Relaxed structures: Sn3Si3P8

Hydrostatic pressure was applied to Sn3Si3P8. The atoms and the lattice relaxed at each pressure.

Sn3Si3P8 (P-6), at 0.5 GPa, relaxed in PBEsol (VASP):
{"group": "P-6", "cell": {"a": 10.123, "c": 3.849}, "sites": [["P", "1b", 0, 0, 0.5], ["P", "1c", "1/3", "2/3", 0], ["P", "3j", 0.0096, 0.2777, 0], ["P", "3k", 0.0543, 0.708, 0.5], ["Si", "3k", 0.2539, 0.1075, 0.5], ["Sn", "3j", 0.0488, 0.5461, 0]]}

Sn3Si3P8 (P-6), at 1 GPa, relaxed in PBEsol (VASP):
{"group": "P-6", "cell": {"a": 10.091, "c": 3.839}, "sites": [["P", "1d", "1/3", "2/3", 0.5], ["P", "1e", "2/3", "1/3", 0], ["P", "3j", 0.0558, 0.399, 0], ["P", "3k", 0.3886, 0.3753, 0.5], ["Si", "3k", 0.187, 0.4123, 0.5], ["Sn", "3j", 0.3817, 0.2124, 0]]}

Sn3Si3P8 (P-6), at 1.5 GPa, relaxed in PBEsol (VASP):
{"group": "P-6", "cell": {"a": 10.06, "c": 3.83}, "sites": [["P", "1d", "1/3", "2/3", 0.5], ["P", "1e", "2/3", "1/3", 0], ["P", "3j", 0.056, 0.3995, 0], ["P", "3k", 0.3896, 0.376, 0.5], ["Si", "3k", 0.187, 0.4119, 0.5], ["Sn", "3j", 0.3811, 0.2119, 0]]}

Sn3Si3P8 (P-6), at 2 GPa, relaxed in PBEsol (VASP):
{"group": "P-6", "cell": {"a": 10.03, "c": 3.821}, "sites": [["P", "1d", "1/3", "2/3", 0.5], ["P", "1e", "2/3", "1/3", 0], ["P", "3j", 0.0563, 0.4, 0], ["P", "3k", 0.3907, 0.3767, 0.5], ["Si", "3k", 0.1871, 0.4115, 0.5], ["Sn", "3j", 0.3806, 0.2114, 0]]}
